Relaxed structures: HfWN2

One point defect at a time was put into HfWN2: Hf vacancy (3-fold site); Hf vacancy (6-fold site); W vacancy (6-fold site). The perfect cell has 36 atoms. Its lattice was held, and the atoms relaxed.

HfWN2 (P3), relaxed in PBE (VASP):
{"group": "P3", "cell": {"a": 5.253, "c": 5.856}, "sites": [["Hf", "1a", 0, 0, 0], ["Hf", "1b", "1/3", "2/3", 0.2503], ["Hf", "1b", "1/3", "2/3", 0.7497], ["N", "3d", 0.3888, 0.3787, 0.5], ["N", "3d", 0.408, 0.3956, 0], ["W", "1a", 0, 0, 0.5001], ["W", "1c", "2/3", "1/3", 0.2517], ["W", "1c", "2/3", "1/3", 0.7482]]}

A neutral Hf vacancy (3-fold site) in HfWN2 (P3), 36-atom cell, relaxed in PBE (VASP):
{"group": "R3", "cell": {"a": 9.099, "c": 17.568}, "sites": [["Hf", "3a", 0, 0, 0.3319], ["Hf", "3a", 0, 0, 0.6675], ["Hf", "9b", 0.0009, 0.3292, 0.9176], ["Hf", "9b", 0.001, 0.3285, 0.0824], ["N", "9b", 0.0588, 0.5398, 0.6666], ["N", "9b", 0.0634, 0.5344, 0], ["N", "9b", 0.0639, 0.5385, 0.3334], ["N", "9b", 0.0782, 0.5433, 0.1659], ["N", "9b", 0.0802, 0.5457, 0.8334], ["N", "9b", 0.0805, 0.547, 0.5008], ["W", "3a", 0, 0, 0.1701], ["W", "3a", 0, 0, 0.5], ["W", "3a", 0, 0, 0.8295], ["W", "9b", 0.0006, 0.6685, 0.2504], ["W", "9b", 0.001, 0.67, 0.4165]]}

A neutral Hf vacancy (6-fold site) in HfWN2 (P3), 36-atom cell, relaxed in PBE (VASP):
{"group": "R3", "cell": {"a": 9.099, "c": 17.568}, "sites": [["Hf", "3a", 0, 0, 0.0926], ["Hf", "3a", 0, 0, 0.4077], ["Hf", "3a", 0, 0, 0.5808], ["Hf", "3a", 0, 0, 0.7498], ["Hf", "3a", 0, 0, 0.9192], ["Hf", "9b", 0.0002, 0.6717, 0.3332], ["N", "9b", 0.0626, 0.2121, 0.3344], ["N", "9b", 0.0641, 0.2044, 0.0014], ["N", "9b", 0.0704, 0.2054, 0.6658], ["N", "9b", 0.079, 0.2197, 0.1671], ["N", "9b", 0.0798, 0.2104, 0.4978], ["N", "9b", 0.0798, 0.2122, 0.8345], ["W", "9b", 0, 0.3378, 0.9166], ["W", "9b", 0.0003, 0.6645, 0.8321], ["W", "9b", 0.0014, 0.3317, 0.7505]]}

A neutral W vacancy (6-fold site) in HfWN2 (P3), 36-atom cell, relaxed in PBE (VASP):
{"group": "R3", "cell": {"a": 9.099, "c": 17.568}, "sites": [["Hf", "9b", 0.0007, 0.3378, 0.0008], ["Hf", "9b", 0.0012, 0.6649, 0.417], ["Hf", "9b", 0.0058, 0.6605, 0.9172], ["N", "9b", 0.0653, 0.8661, 0.3385], ["N", "9b", 0.0664, 0.8737, 0.6659], ["N", "9b", 0.0681, 0.8728, 0.9993], ["N", "9b", 0.0761, 0.8763, 0.4994], ["N", "9b", 0.0809, 0.8782, 0.8356], ["N", "9b", 0.0864, 0.8795, 0.1625], ["W", "3a", 0, 0, 0.086], ["W", "3a", 0, 0, 0.4123], ["W", "3a", 0, 0, 0.5812], ["W", "3a", 0, 0, 0.7514], ["W", "3a", 0, 0, 0.9172], ["W", "9b", 0.0028, 0.3358, 0.1646]]}
